Relaxed structures from a DFT study of C on O's site in MgO (Fm-3m)

They can include metastable forms and reference structures, such as a clean host or a free molecule. Learned potentials proposed many of the starting structures, and made any amorphous part.

A periodic cell (CMg39O38, charge -2), relaxed in r2SCAN:
78
Lattice="-6.306 4.204 6.306 -6.306 -6.306 4.204 6.306 4.204 6.306" pbc="T T T"
O -2.112 -2.11 2.09
O -0.072 -0.073 2.102
Mg -2.103 -0.003 2.102
O -4.202 -2.027 4.124
Mg -6.292 -6.291 4.217
Mg -4.201 -4.203 4.245
Mg -2.113 -2.114 4.214
Mg -4.203 0 4.196
O -2.106 0.006 4.199
Mg 0.014 0.016 4.19
O -4.203 2.084 4.188
Mg -2.103 2.106 4.208
Mg 2.1 2.105 4.159
O -0.072 2.107 4.278
O -4.202 4.128 6.234
Mg -6.262 -4.2 6.302
C -4.203 -4.202 6.304
Mg -4.202 -2.143 6.302
O -6.379 -2.025 6.302
O -2.027 -2.025 6.302
Mg -6.31 0.007 6.299
O -4.203 0.004 6.298
Mg -2.095 0.007 6.299
O 0.013 0.012 6.315
O -6.293 2.094 6.314
Mg -4.203 2.097 6.308
O -2.113 2.094 6.315
Mg -0.004 2.11 6.31
O 2.103 2.111 6.306
O -8.412 -2.103 8.403
Mg -6.292 -2.112 8.392
Mg -2.114 -2.113 8.392
Mg -8.401 -0.003 8.402
O -6.293 0.013 8.396
Mg -4.203 0.01 8.403
O -2.113 0.013 8.396
Mg -0.005 -0.003 8.403
Mg -6.31 2.1 8.412
O -4.203 2.103 8.413
Mg -2.096 2.1 8.412
O 0.013 2.095 8.397
Mg 2.104 2.101 8.399
O -2.026 4.132 8.408
Mg -4.203 4.25 8.407
Mg 0.005 4.202 8.408
O 2.103 4.222 8.386
O -4.204 -2.021 8.479
O -8.333 0 10.432
O -0.075 0.001 10.434
Mg -8.418 -2.088 10.523
O -6.3 -2.096 10.512
Mg -4.203 -2.093 10.506
O -2.106 -2.097 10.512
Mg -6.302 0.001 10.503
O -4.203 0.023 10.524
Mg -2.104 0.001 10.503
O -6.3 2.101 10.512
Mg -4.203 2.107 10.515
O -2.107 2.101 10.512
Mg 0.014 2.09 10.52
Mg -2.114 4.221 10.496
O 0.007 4.21 10.505
Mg 0.005 6.31 10.514
O -4.204 4.134 10.588
O -2.025 6.31 10.583
Mg -8.45 0.001 12.612
O -6.3 0.003 12.611
Mg -4.203 0.003 12.611
O -2.105 0.002 12.611
Mg -6.302 2.11 12.609
O -4.203 2.089 12.632
Mg -2.104 2.11 12.609
Mg -4.204 4.21 12.619
O -2.113 4.216 12.621
Mg -2.096 6.314 12.614
O -6.3 2.101 14.709
Mg -4.203 2.098 14.716
O -4.203 4.199 14.712

A periodic cell (CMg39O38, atomic moments summing to 1.2 μB), relaxed in r2SCAN:
78
Lattice="-6.306 4.204 6.306 -6.306 -6.306 4.204 6.306 4.204 6.306" pbc="T T T"
O -2.102 -2.098 2.1
Mg -2.104 -0.002 2.104
O 0.001 0.005 2.101
Mg -4.174 -4.239 4.135
Mg -6.299 -6.3 4.206
O -4.202 -2.104 4.204
Mg -2.105 -2.107 4.208
Mg -4.203 0 4.198
O -2.104 -0.001 4.203
Mg 0.005 0.01 4.197
O -4.206 2.093 4.193
Mg -2.113 2.103 4.214
O -0.037 2.11 4.24
Mg 2.074 2.141 4.27
Mg -6.375 -4.171 6.333
C -4.203 -4.202 6.305
O -6.347 -2.059 6.309
O -2.101 -2.102 6.304
Mg -4.234 -2.035 6.34
Mg -6.319 0.016 6.301
O -4.205 0.012 6.305
Mg -2.096 0.003 6.302
O 0.003 0.001 6.305
O -6.309 2.105 6.304
Mg -4.204 2.092 6.293
O -2.105 2.094 6.311
Mg -0.01 2.104 6.317
O 2.1 2.111 6.318
O -4.199 4.16 6.259
Mg -2.094 4.198 6.299
O 0.005 4.206 6.309
O -8.411 -2.1 8.402
Mg -6.311 -2.092 8.412
Mg -2.106 -2.103 8.403
Mg -8.396 0.002 8.394
O -6.301 0.012 8.4
Mg -4.202 0.014 8.418
O -2.096 0.001 8.407
Mg 0.001 -0.004 8.404
Mg -6.309 2.104 8.409
O -4.201 2.095 8.406
Mg -2.086 2.09 8.41
O 0.012 2.091 8.412
Mg 2.106 2.102 8.407
Mg -4.172 4.142 8.372
O -2.058 4.165 8.402
Mg 0.015 4.191 8.409
O 2.106 4.203 8.408
O -4.207 -2.054 8.452
Mg -4.203 -2.084 10.522
O -2.099 -2.098 10.513
O -8.369 -0.003 10.472
Mg -6.293 0.004 10.497
O -4.2 0.014 10.518
Mg -2.103 0.002 10.507
O 0.003 0 10.511
O -6.302 2.108 10.508
Mg -4.203 2.106 10.512
O -2.103 2.102 10.509
Mg 0.007 2.099 10.518
O -4.203 4.211 10.506
Mg -2.106 4.212 10.498
O 0.004 4.208 10.508
O -2.102 6.31 10.505
Mg 0.004 6.309 10.51
Mg -8.336 -0.029 12.582
O -6.291 0.001 12.607
Mg -4.203 0.003 12.61
O -2.115 0.004 12.614
Mg -6.302 2.109 12.607
O -4.205 2.108 12.609
Mg -2.115 2.12 12.609
Mg -4.205 4.209 12.61
O -2.112 4.22 12.605
Mg -2.1 6.315 12.613
O -6.306 2.103 14.707
Mg -4.203 2.089 14.699
O -4.2 4.2 14.699

A periodic cell (CMg39O38, charge +2, atomic moments summing to 1.2 μB), relaxed in r2SCAN:
78
Lattice="-6.306 4.204 6.306 -6.306 -6.306 4.204 6.306 4.204 6.306" pbc="T T T"
O -2.108 -2.114 2.137
Mg -2.132 -0.028 2.113
O -0.035 -0.028 2.069
O 0.676 2.102 3.531
Mg -4.228 -4.213 4.112
O -4.202 -2.126 4.241
Mg -2.099 -2.114 4.219
Mg 0.049 -0.075 4.154
Mg -4.232 0.003 4.206
O -2.06 0.058 4.202
O -4.257 2.111 4.219
Mg -2.292 2.106 4.203
Mg 2.366 2.103 4.505
Mg -6.609 -4.209 6.048
O -6.342 -2.078 6.272
O -2.118 -2.118 6.305
Mg -4.208 -1.98 6.316
Mg -6.326 0.018 6.292
O -4.203 0.029 6.299
Mg -2.09 0.022 6.291
O 0.007 0.064 6.255
O -6.302 2.1 6.321
Mg -4.227 2.101 6.319
O -2.059 2.114 6.265
O 0.008 4.149 6.259
Mg -2.097 4.201 6.303
O 4.195 4.204 6.316
O 2.089 2.105 6.389
Mg 0.005 2.111 6.489
C -4.63 -4.203 6.733
O -8.367 -2.157 8.403
O -4.165 -2.075 8.439
Mg -2.081 -2.075 8.406
Mg -6.258 -2.03 8.356
Mg -8.407 -0.009 8.414
O -6.311 0.001 8.409
Mg -4.201 0.015 8.406
O -2.099 0.014 8.381
Mg -0.011 -0.006 8.403
Mg -6.313 2.08 8.415
O -4.2 2.081 8.41
Mg -2.11 2.099 8.428
Mg 2.112 2.1 8.448
Mg -4.21 4.087 8.417
O -2.122 4.22 8.411
Mg 0.002 4.21 8.431
O 2.091 4.198 8.43
O -0.007 2.109 8.454
Mg -2.174 -0.003 10.44
O -10.513 -2.084 10.531
Mg -4.205 -2.075 10.541
Mg -6.306 -0.004 10.503
O -4.222 -0.002 10.509
O -0.023 -0.006 10.453
O -6.306 2.09 10.513
Mg -4.198 2.083 10.532
O -2.11 2.081 10.518
Mg -0.012 2.126 10.506
O -4.167 4.178 10.544
Mg -2.085 4.173 10.52
O -0.006 4.206 10.509
O -2.041 6.306 10.531
Mg 0.003 6.306 10.523
O -8.449 -0.016 10.552
Mg -8.306 -0.004 12.634
O -6.293 -0.011 12.6
Mg -4.239 0.003 12.604
O -2.185 0 12.632
Mg -6.302 2.101 12.606
O -4.216 2.101 12.627
Mg -2.132 2.132 12.614
Mg -4.203 4.178 12.636
O -2.114 4.219 12.627
Mg -0.009 8.382 12.592
Mg -2.038 6.306 12.693
O -6.311 2.113 14.697
Mg -4.232 2.106 14.712
O -4.205 4.192 14.704

A periodic cell (CMg39O38, charge +4), relaxed in r2SCAN:
78
Lattice="-6.306 4.204 6.306 -6.306 -6.306 4.204 6.306 4.204 6.306" pbc="T T T"
O -2.059 -2.062 2.124
Mg -2.198 0.015 2.115
O 0.209 0.216 2.34
C 1.09 1.102 3.113
Mg -4.196 -4.205 4.022
O 0.203 1.878 3.993
O -4.202 -2.154 4.249
Mg -2.134 -2.146 4.208
Mg -4.217 0.021 4.195
O -2.135 0.004 4.206
O -4.212 2.131 4.189
Mg -2.196 2.105 4.184
Mg -0.199 -0.192 4.39
Mg 2.298 2.284 4.415
Mg -6.524 -4.013 6.121
O -6.273 -2.087 6.293
O -2.137 -2.142 6.3
Mg -4.196 -1.914 6.292
Mg -6.302 0.039 6.292
Mg -2.128 0.029 6.333
O -0.004 0.01 6.324
O -4.202 0.056 6.301
Mg -4.201 2.093 6.262
O -2.062 2.116 6.267
O 2.116 2.115 6.334
O -6.286 2.162 6.348
O 4.247 4.217 6.333
Mg 0.017 2.104 6.394
Mg -4.012 4.003 8.222
O -8.365 -2.122 8.367
O -4.192 -2.101 8.364
Mg -2.054 -2.061 8.39
Mg -6.286 -2.017 8.376
Mg -8.388 0.009 8.384
O -6.305 0.001 8.395
Mg -4.187 0.007 8.399
O -2.09 0.006 8.402
Mg 0.003 0.008 8.398
Mg -6.29 2.016 8.425
O -4.194 2.084 8.408
Mg -2.058 2.076 8.409
O 0.011 2.109 8.421
Mg 2.114 2.122 8.416
O -2.084 4.24 8.403
Mg 0.037 4.207 8.399
O 2.095 4.202 8.415
O -4.438 4.425 10.301
Mg -8.353 -2.105 10.449
O -10.5 -2.063 10.499
O -6.284 -2.136 10.452
Mg -4.201 -2.068 10.546
O -8.443 -0.02 10.54
Mg -6.29 -0.017 10.498
O -4.202 -0.02 10.488
Mg -2.139 0 10.467
O 0.03 0.004 10.505
Mg -4.208 2.003 10.496
O -6.304 2.075 10.509
O -2.123 2.149 10.497
Mg 0.021 2.148 10.473
Mg -1.988 4.231 10.492
O 0.028 4.227 10.513
O -2.083 6.317 10.474
Mg 0.036 6.323 10.508
Mg -8.212 0.004 12.598
O -6.251 -0.001 12.594
Mg -4.21 0.01 12.596
O -2.137 0.011 12.599
Mg -6.279 2.079 12.634
O -4.205 2.162 12.554
Mg -2.144 2.166 12.585
O -2.124 4.244 12.561
Mg -4.211 4.234 12.678
Mg -2.044 6.334 12.665
O -6.289 2.115 14.69
Mg -4.191 2.106 14.674
O -4.177 4.215 14.675
Mg -6.286 2.122 16.717

A periodic cell (CMg39O38, charge -1, atomic moments summing to 0.6 μB), relaxed in r2SCAN:
78
Lattice="-6.306 4.204 6.306 -6.306 -6.306 4.204 6.306 4.204 6.306" pbc="T T T"
O -2.106 -2.102 2.105
Mg -2.097 0.002 2.106
O -0.029 -0.026 2.102
Mg -6.298 -6.297 4.209
Mg -4.236 -4.229 4.197
O -4.203 -2.07 4.174
Mg -2.112 -2.111 4.22
Mg -4.201 -0.002 4.202
O -2.102 0.006 4.203
Mg 0.015 0.019 4.19
O -4.199 2.089 4.192
Mg -2.096 2.107 4.204
O -0.021 2.111 4.23
Mg 2.139 2.137 4.215
O -4.201 4.142 6.243
Mg -6.311 -4.171 6.275
C -4.202 -4.201 6.307
Mg -4.23 -2.091 6.335
O -2.068 -2.066 6.308
O -6.369 -2.031 6.307
Mg -6.317 0.014 6.308
O -4.205 0.008 6.306
Mg -2.097 0.003 6.301
O 0.009 0.009 6.306
O -6.294 2.101 6.321
Mg -4.199 2.095 6.302
O -2.099 2.096 6.304
Mg 0.003 2.11 6.304
O 2.107 2.114 6.312
O -8.409 -2.099 8.408
Mg -6.3 -2.099 8.403
Mg -2.105 -2.101 8.405
Mg -8.406 0.002 8.414
O -6.304 0.016 8.412
Mg -4.204 0.016 8.416
O -2.11 0.011 8.397
Mg -0.007 0.001 8.398
Mg -6.306 2.109 8.417
O -4.198 2.104 8.412
Mg -2.086 2.097 8.41
O 0.018 2.097 8.4
Mg 2.106 2.102 8.41
O -2.035 4.143 8.409
Mg -4.173 4.201 8.38
Mg 0.011 4.197 8.41
O 2.107 4.213 8.402
O -4.203 -2.03 8.474
O -0.063 0.004 10.446
Mg -8.41 -2.095 10.517
O -6.301 -2.095 10.513
Mg -4.202 -2.085 10.518
O -2.102 -2.095 10.519
O -8.383 0.001 10.489
Mg -6.308 0.005 10.512
O -4.205 0.023 10.526
Mg -2.109 0.005 10.501
O -6.302 2.106 10.514
Mg -4.202 2.113 10.515
O -2.107 2.106 10.512
Mg 0.006 2.101 10.516
O -4.2 4.181 10.542
Mg -2.103 4.214 10.506
O 0.01 4.209 10.511
Mg 0.012 6.31 10.522
O -2.034 6.311 10.578
Mg -8.399 -0.023 12.648
O -6.299 0.001 12.616
Mg -4.202 0.004 12.614
O -2.106 0.008 12.611
Mg -6.306 2.109 12.61
O -4.204 2.102 12.622
Mg -2.108 2.119 12.613
Mg -4.203 4.213 12.613
O -2.114 4.219 12.623
Mg -2.09 6.315 12.626
O -6.301 2.104 14.707
Mg -4.203 2.096 14.709
O -4.204 4.202 14.709

A periodic cell (CMg39O38, charge +1, atomic moments summing to 1.8 μB), relaxed in r2SCAN:
78
Lattice="-6.306 4.204 6.306 -6.306 -6.306 4.204 6.306 4.204 6.306" pbc="T T T"
O -2.1 -2.106 2.104
Mg -2.115 -0.012 2.103
O 0.008 0.009 2.1
Mg -4.202 -4.205 4.054
O -4.202 -2.112 4.212
Mg -2.096 -2.102 4.202
Mg -4.202 0.015 4.189
O -2.102 0.003 4.202
Mg -0.001 0 4.2
O -4.201 2.107 4.205
Mg -2.114 2.106 4.213
O 0.01 2.103 4.193
Mg 2.105 2.104 4.348
Mg -6.454 -4.204 6.303
C -4.202 -4.203 6.303
O -6.297 -2.11 6.302
O -2.106 -2.11 6.302
Mg -4.202 -1.955 6.303
Mg -6.315 0.014 6.3
O -4.202 0.032 6.3
Mg -2.088 0.014 6.299
O 0.003 0.005 6.298
O -6.304 2.107 6.307
Mg -4.202 2.099 6.296
O -2.1 2.107 6.307
Mg -0.009 2.106 6.317
O 2.104 2.106 6.336
O 0.005 4.203 6.306
O 4.205 4.203 6.306
O -8.409 -2.101 8.402
Mg -6.307 -2.103 8.405
O -4.202 -2.112 8.396
Mg -2.097 -2.103 8.406
Mg -8.394 -0.004 8.391
O -6.303 -0.005 8.401
Mg -4.201 0.003 8.412
O -2.099 -0.005 8.4
Mg -0.009 -0.004 8.391
Mg -6.316 2.088 8.409
O -4.202 2.071 8.408
Mg -2.088 2.089 8.409
O 0.003 2.098 8.41
Mg 2.105 2.109 8.403
Mg -4.202 4.058 8.405
O -2.106 4.213 8.406
Mg 0.017 4.192 8.409
O 2.104 4.2 8.41
O -10.507 -2.092 10.516
Mg -8.402 -2.101 10.506
Mg -4.201 -2.089 10.522
Mg 0 -2.101 10.506
O -8.413 -0.001 10.515
Mg -6.289 -0.003 10.495
O -4.202 -0.004 10.503
Mg -2.115 -0.003 10.495
O 0.008 -0.001 10.515
O -6.301 2.099 10.506
Mg -4.201 2.088 10.518
O -2.102 2.1 10.506
Mg 0 2.102 10.508
O -4.202 4.214 10.495
Mg -2.097 4.204 10.506
O 0.004 4.207 10.508
O -2.105 6.308 10.498
Mg 0.018 6.31 10.519
Mg -8.256 0 12.609
O -6.269 0 12.609
Mg -4.202 0 12.609
O -2.135 0 12.609
Mg -6.288 2.114 12.605
O -4.201 2.107 12.604
Mg -2.115 2.115 12.605
Mg -4.201 4.198 12.611
O -2.1 4.209 12.604
Mg -2.088 6.31 12.623
O -6.302 2.103 14.708
Mg -4.202 2.091 14.696
O -4.202 4.201 14.678

A periodic cell (CMg39O38, charge +3, atomic moments summing to 0.7 μB), relaxed in r2SCAN:
78
Lattice="-6.306 4.204 6.306 -6.306 -6.306 4.204 6.306 4.204 6.306" pbc="T T T"
O -2.077 -2.104 2.13
Mg -2.133 -0.021 2.11
O 0.008 0.052 2.098
C 0.974 2.099 3.229
Mg -4.191 -4.212 3.987
O 0.062 2.101 4.139
Mg -2.102 -2.126 4.212
Mg -0.012 -0.131 4.21
Mg -4.201 0.008 4.196
O -2.08 0.017 4.201
O -4.213 2.12 4.213
Mg -2.219 2.109 4.194
O -4.201 -2.171 4.253
Mg 2.487 2.103 4.532
Mg -6.643 -4.205 5.928
O -6.299 -2.154 6.292
O -2.139 -2.166 6.301
Mg -4.21 -1.963 6.313
Mg -6.299 0.029 6.277
O -4.201 0.024 6.297
Mg -2.095 0.021 6.285
O 0.005 0.026 6.262
O -6.274 2.118 6.318
Mg -4.198 2.109 6.307
O -2.074 2.122 6.274
O 0.012 4.182 6.274
Mg 2.108 4.219 6.335
Mg 0.01 2.112 6.41
O 2.124 2.107 6.381
O -4.193 -2.16 8.39
O -8.382 -2.118 8.392
Mg -2.043 -2.081 8.382
Mg -6.316 -1.98 8.411
Mg -8.392 0.003 8.383
O -6.298 0.009 8.388
Mg -4.196 0.018 8.386
O -2.103 -0.005 8.36
Mg 0 -0.002 8.354
Mg -6.291 2.078 8.411
O -4.192 2.085 8.41
Mg -2.092 2.1 8.395
O 0.004 2.113 8.411
Mg 2.123 2.108 8.415
Mg -4.21 4.067 8.42
Mg 0.037 4.202 8.407
O 2.11 4.189 8.422
O -2.139 4.261 8.411
Mg -2.186 -0.008 10.396
O 0.022 -0.004 10.395
Mg -8.402 -2.095 10.505
O -2.086 -2.105 10.496
O -8.436 -0.01 10.541
Mg -6.277 -0.001 10.49
O -4.208 -0.018 10.471
O -6.293 2.079 10.505
Mg -4.183 2.072 10.514
O -2.089 2.087 10.494
Mg 0.012 2.123 10.462
Mg -2.042 4.173 10.499
O 0.027 4.192 10.501
O -4.188 4.256 10.497
O -1.982 6.305 10.483
Mg 0.055 6.305 10.51
O -10.508 -2.038 10.557
Mg -8.181 -0.006 12.598
O -6.235 -0.011 12.585
Mg -4.209 -0.002 12.591
O -2.184 -0.002 12.593
Mg -6.267 2.096 12.604
O -4.194 2.113 12.586
Mg -2.13 2.128 12.597
Mg -4.191 4.187 12.617
O -2.08 4.219 12.59
Mg -1.996 6.312 12.704
O -4.18 4.2 14.65
O -6.28 2.109 14.68
Mg -4.199 2.102 14.676
Mg -6.287 2.081 16.759

A periodic cell (CMg39O38, charge +6), relaxed in r2SCAN:
78
Lattice="-6.306 4.204 6.306 -6.306 -6.306 4.204 6.306 4.204 6.306" pbc="T T T"
O -2.048 -2.054 2.138
Mg -2.266 0.005 2.096
O 0.352 0.352 2.288
C 0.899 0.906 3.32
O 0.357 1.949 3.854
Mg -4.194 -4.212 4.009
Mg -2.184 -2.2 4.193
Mg -4.234 0.03 4.19
O -2.153 0.046 4.177
O -4.234 2.14 4.19
Mg -2.268 2.13 4.19
O -4.209 -2.162 4.253
Mg -0.369 -0.356 4.536
Mg 2.375 2.354 4.5
Mg -6.615 -3.95 6.062
Mg -4.22 2.08 6.25
O -6.264 -2.083 6.297
O -2.106 -2.109 6.269
Mg -4.184 -1.887 6.275
Mg -6.302 0.044 6.287
O -4.205 0.064 6.299
O 0.025 0.053 6.317
O -2.063 2.123 6.268
O 4.244 4.208 6.331
Mg -2.166 0.065 6.372
O 2.106 2.11 6.355
O -6.283 2.172 6.357
Mg 0.007 2.128 6.464
Mg -3.939 3.92 8.162
O -4.19 -2.097 8.334
O -8.362 -2.128 8.356
Mg -6.289 -1.968 8.37
Mg -2.042 -2.05 8.366
Mg -8.391 0.001 8.384
O -6.309 -0.004 8.391
Mg -4.19 0.003 8.401
O -2.089 0.005 8.403
Mg 0.001 0.011 8.401
Mg -6.29 1.958 8.411
O -4.2 2.068 8.428
Mg -2.039 2.059 8.435
O 0.012 2.107 8.445
Mg 2.107 2.121 8.429
O -2.072 4.247 8.412
Mg 0.041 4.208 8.408
O 2.073 4.195 8.417
O -4.359 4.576 10.162
Mg -8.337 -2.102 10.432
O -6.279 -2.149 10.437
O -10.509 -2.061 10.497
O -8.441 -0.031 10.54
Mg -6.285 -0.039 10.495
O -4.201 -0.041 10.488
Mg -2.151 -0.023 10.45
O 0.038 -0.016 10.507
Mg -4.187 1.939 10.506
O -6.274 2.06 10.482
O -2.124 2.144 10.505
Mg 0.027 2.154 10.474
Mg -1.935 4.227 10.499
O 0.038 4.228 10.518
O -2.068 6.319 10.451
Mg 0.041 6.318 10.508
Mg -4.213 -2.058 10.561
O -4.212 2.179 12.542
Mg -8.186 0.012 12.584
O -6.245 -0.005 12.585
Mg -4.223 0.002 12.601
O -2.162 -0.007 12.611
Mg -2.167 2.191 12.583
O -2.128 4.258 12.557
Mg -6.253 2.041 12.664
Mg -4.191 4.238 12.739
Mg -2.022 6.335 12.691
O -6.287 2.121 14.674
Mg -4.192 2.109 14.67
O -4.177 4.213 14.691
Mg -6.297 2.112 16.657

A periodic cell (CMg39O38, charge +5, atomic moments summing to 0.6 μB), relaxed in r2SCAN:
78
Lattice="-6.306 4.204 6.306 -6.306 -6.306 4.204 6.306 4.204 6.306" pbc="T T T"
O -2.054 -2.059 2.13
Mg -2.232 0.009 2.107
O 0.26 0.26 2.326
C 1.011 1.009 3.203
O 0.266 1.902 3.939
Mg -4.191 -4.206 4.02
O -4.206 -2.156 4.248
Mg -2.153 -2.164 4.205
Mg -4.226 0.025 4.192
O -2.138 0.022 4.193
O -4.223 2.134 4.192
Mg -2.234 2.116 4.189
Mg -0.258 -0.247 4.439
Mg 2.327 2.317 4.462
Mg -6.573 -3.988 6.1
O -6.269 -2.088 6.296
O -2.128 -2.13 6.29
Mg -4.189 -1.906 6.282
Mg -6.303 0.044 6.289
Mg -2.138 0.043 6.345
O 0.006 0.03 6.316
O -4.203 0.054 6.3
Mg -4.209 2.081 6.258
O -2.063 2.12 6.268
O 2.11 2.115 6.348
O 4.245 4.215 6.333
Mg 0.011 2.116 6.432
O -6.285 2.168 6.352
Mg -3.981 3.957 8.196
O -4.194 -2.099 8.35
O -8.364 -2.126 8.362
Mg -2.053 -2.059 8.379
Mg -6.287 -1.989 8.373
Mg -8.391 0.006 8.383
O -6.308 0.001 8.392
Mg -4.189 0.007 8.4
O -2.092 0.003 8.402
Mg -0.003 0.009 8.397
Mg -6.291 1.989 8.419
O -4.196 2.074 8.417
Mg -2.05 2.066 8.421
O 0.011 2.107 8.434
Mg 2.113 2.123 8.423
O -2.084 4.246 8.409
Mg 0.039 4.207 8.404
O 2.084 4.201 8.416
O -4.418 4.472 10.26
Mg -8.348 -2.102 10.442
O -6.283 -2.142 10.447
O -10.506 -2.063 10.501
O -8.44 -0.022 10.538
Mg -6.289 -0.026 10.496
O -4.204 -0.026 10.489
Mg -2.146 -0.009 10.46
O 0.037 -0.007 10.511
Mg -4.201 1.977 10.502
O -6.295 2.074 10.499
O -2.126 2.147 10.5
Mg 0.022 2.147 10.476
Mg -1.964 4.229 10.496
O 0.03 4.226 10.515
O -2.083 6.314 10.464
Mg 0.039 6.322 10.509
Mg -4.207 -2.059 10.553
O -4.211 2.171 12.549
Mg -8.206 0.011 12.591
O -6.254 -0.001 12.59
Mg -4.222 0.01 12.6
O -2.154 0.004 12.606
Mg -6.273 2.071 12.644
Mg -2.158 2.178 12.584
O -2.127 4.251 12.56
Mg -4.203 4.236 12.71
Mg -2.036 6.335 12.677
O -6.29 2.118 14.683
Mg -4.193 2.106 14.67
O -4.181 4.213 14.687
Mg -6.292 2.118 16.688

A periodic cell (CMg80O79, charge -2), relaxed in r2SCAN:
160
Lattice="-4.204 8.408 8.408 -8.408 8.408 -4.204 -4.204 -8.408 8.408" pbc="T T T"
Mg -8.412 6.305 -2.103
O -6.306 6.292 -2.102
O -8.488 8.328 -2.105
O -4.201 2.102 -0.011
Mg -2.1 2.102 -0.01
O -10.507 4.203 0.002
Mg -8.405 4.206 0.004
O -6.3 4.2 -0.003
Mg -4.199 4.206 -0.003
O -8.415 6.291 0.005
Mg -6.306 6.305 0.004
Mg -8.394 8.424 -0.018
Mg -6.305 0.003 2.108
O -4.201 0.001 2.099
Mg -2.103 -0.004 2.099
O -10.504 2.102 2.09
Mg -8.399 2.102 2.103
O -6.278 2.102 2.082
Mg -4.195 2.102 2.098
O -2.114 2.102 2.096
Mg -10.507 4.208 2.1
O -8.397 4.209 2.089
Mg -6.305 4.201 2.108
O -4.201 4.203 2.099
O -10.512 6.325 2.083
Mg -8.408 6.306 2.102
O -6.304 6.286 2.12
Mg -10.511 8.41 2.095
O -8.419 8.403 2.114
Mg -6.309 8.403 2.103
O -10.538 10.51 2.121
Mg -8.417 10.51 2.1
Mg -10.511 12.61 2.095
O -10.507 -0.08 4.124
O -8.325 2.102 4.126
O -10.507 4.283 4.124
Mg -6.308 -2.097 4.208
O -4.204 -2.102 4.204
Mg -2.1 -2.096 4.2
Mg -12.594 0.016 4.217
Mg -8.421 0.016 4.222
O -6.287 -0.004 4.2
Mg -4.204 -0.003 4.204
O -2.121 -0.004 4.207
Mg -6.301 2.102 4.205
O -4.204 2.102 4.204
Mg -2.106 2.102 4.203
Mg -12.594 4.188 4.217
Mg -8.421 4.188 4.222
O -6.287 4.208 4.201
Mg -4.204 4.207 4.204
O -2.121 4.208 4.207
Mg -10.509 6.307 4.199
O -8.401 6.321 4.199
Mg -6.308 6.3 4.208
O -4.204 6.306 4.204
O -10.516 8.411 4.206
Mg -8.41 8.405 4.199
O -6.309 8.409 4.201
O -12.615 10.51 4.214
Mg -10.518 10.51 4.203
O -8.419 10.51 4.201
O -10.516 12.609 4.206
Mg -10.508 2.102 4.25
Mg -6.299 -4.207 6.305
O -4.207 -4.2 6.287
Mg -8.403 -2.103 6.306
O -6.287 -2.122 6.304
Mg -4.2 -2.108 6.308
O -8.328 -0.08 6.308
Mg -10.51 0.046 6.305
Mg -6.304 -0.005 6.309
O -4.206 0.001 6.309
Mg -12.565 2.102 6.304
C -10.51 2.102 6.306
Mg -8.455 2.102 6.308
O -6.294 2.102 6.312
Mg -4.212 2.102 6.309
Mg -10.51 4.157 6.306
Mg -6.304 4.208 6.309
O -4.206 4.203 6.309
O -12.692 4.283 6.303
O -8.328 4.283 6.308
Mg -12.617 6.307 6.306
O -10.51 6.32 6.306
Mg -8.403 6.307 6.306
O -6.287 6.325 6.304
Mg -4.2 6.311 6.308
O -12.61 8.411 6.312
Mg -10.51 8.402 6.306
O -8.41 8.411 6.3
Mg -6.299 8.41 6.305
Mg -12.613 10.51 6.313
O -10.51 10.51 6.306
Mg -8.407 10.51 6.298
O -12.61 12.609 6.312
Mg -10.51 12.617 6.306
O -8.41 12.609 6.3
O -4.282 -6.306 8.325
O -6.319 -4.199 8.397
O -8.403 -2.118 8.414
Mg -6.306 -2.102 8.408
O -4.209 -2.087 8.401
Mg -8.426 0.016 8.394
O -6.293 -0.005 8.419
Mg -4.208 -0.003 8.41
Mg -10.512 2.102 8.361
Mg -6.307 2.102 8.417
Mg -12.598 4.188 8.39
Mg -8.426 4.188 8.394
O -6.293 4.209 8.419
Mg -4.208 4.207 8.41
O -12.619 6.321 8.413
Mg -10.51 6.307 8.412
O -8.403 6.321 8.414
Mg -6.306 6.306 8.408
O -4.209 6.291 8.401
O -14.711 8.409 8.41
Mg -12.61 8.405 8.412
O -10.504 8.411 8.405
Mg -8.403 8.405 8.405
O -6.319 8.403 8.397
Mg -14.71 10.51 8.416
O -12.601 10.51 8.411
Mg -10.502 10.51 8.408
O -10.512 -0.08 8.487
O -12.695 2.102 8.486
O -8.33 2.102 8.49
O -10.512 4.283 8.487
Mg -6.307 -4.2 10.507
Mg -8.412 -2.097 10.508
O -6.325 -2.083 10.512
O -8.405 -0.004 10.529
Mg -6.313 0.002 10.51
O -10.516 2.102 10.521
Mg -8.409 2.102 10.514
O -6.286 2.102 10.538
O -12.623 4.209 10.523
Mg -10.513 4.209 10.511
O -8.405 4.208 10.529
Mg -6.313 4.201 10.51
O -14.716 6.287 10.491
Mg -12.612 6.306 10.51
O -10.508 6.325 10.528
Mg -8.412 6.301 10.508
O -6.325 6.287 10.512
Mg -14.711 8.404 10.508
O -12.601 8.403 10.497
Mg -6.304 -2.108 12.608
Mg -8.408 -0.003 12.612
Mg -10.514 2.102 12.603
O -8.408 2.102 12.612
Mg -12.614 4.206 12.607
O -10.513 4.203 12.609
Mg -8.408 4.207 12.612
Mg -14.713 6.305 12.607
O -12.605 6.291 12.607
O -8.411 -0.004 14.695
O -10.53 2.102 14.686
Mg -8.407 2.102 14.709
